Relaxed structures: BiScO3

The crystal structure of BiScO3 at 5 GPa was changed from R3c to R3m, P4mm or R-3m. The composition was held, and the atoms and the lattice relaxed at 5 GPa within each structure's symmetry.

BiScO3 (R3c), at 5 GPa, relaxed in r2SCAN:
{"group": "R3c", "cell": {"a": 5.693, "c": 14.046}, "sites": [["Bi", "6a", 0, 0, 0.0006], ["O", "18b", 0.0941, 0.3591, 0.285], ["Sc", "6a", 0, 0, 0.2215]]}

BiScO3 (R3m), at 5 GPa, relaxed in PBEsol:
{"group": "R3m", "cell": {"a": 5.735, "c": 7.211}, "sites": [["Bi", "3a", 0, 0, 0.5337], ["O", "9b", 0.0246, 0.5123, 0.4129], ["Sc", "3a", 0, 0, 0.9549]]}

BiScO3 (R3m), at 5 GPa, relaxed in r2SCAN:
{"group": "R3m", "cell": {"a": 5.774, "c": 7.25}, "sites": [["Bi", "3a", 0, 0, 0.5373], ["O", "9b", 0.0253, 0.5126, 0.4115], ["Sc", "3a", 0, 0, 0.9552]]}

BiScO3 (P4mm), at 5 GPa, relaxed in PBEsol:
{"group": "P4mm", "cell": {"a": 3.784, "c": 4.704}, "sites": [["Bi", "1b", 0.5, 0.5, 0.042], ["O", "1a", 0, 0, 0.8822], ["O", "2c", 0, 0.5, 0.3221], ["Sc", "1a", 0, 0, 0.4736]]}

BiScO3 (P4mm), at 5 GPa, relaxed in r2SCAN:
{"group": "P4mm", "cell": {"a": 3.804, "c": 4.726}, "sites": [["Bi", "1b", 0.5, 0.5, 0.0458], ["O", "1a", 0, 0, 0.88], ["O", "2c", 0, 0.5, 0.3214], ["Sc", "1a", 0, 0, 0.4736]]}

BiScO3 (Pm-3m), at 5 GPa, relaxed in PBEsol:
{"group": "Pm-3m", "cell": {"a": 3.983}, "sites": [["Bi", "1a", 0, 0, 0], ["O", "3c", 0, 0.5, 0.5], ["Sc", "1b", 0.5, 0.5, 0.5]]}

BiScO3 (Pm-3m), at 5 GPa, relaxed in r2SCAN:
{"group": "Pm-3m", "cell": {"a": 4.0}, "sites": [["Bi", "1a", 0, 0, 0], ["O", "3c", 0, 0.5, 0.5], ["Sc", "1b", 0.5, 0.5, 0.5]]}
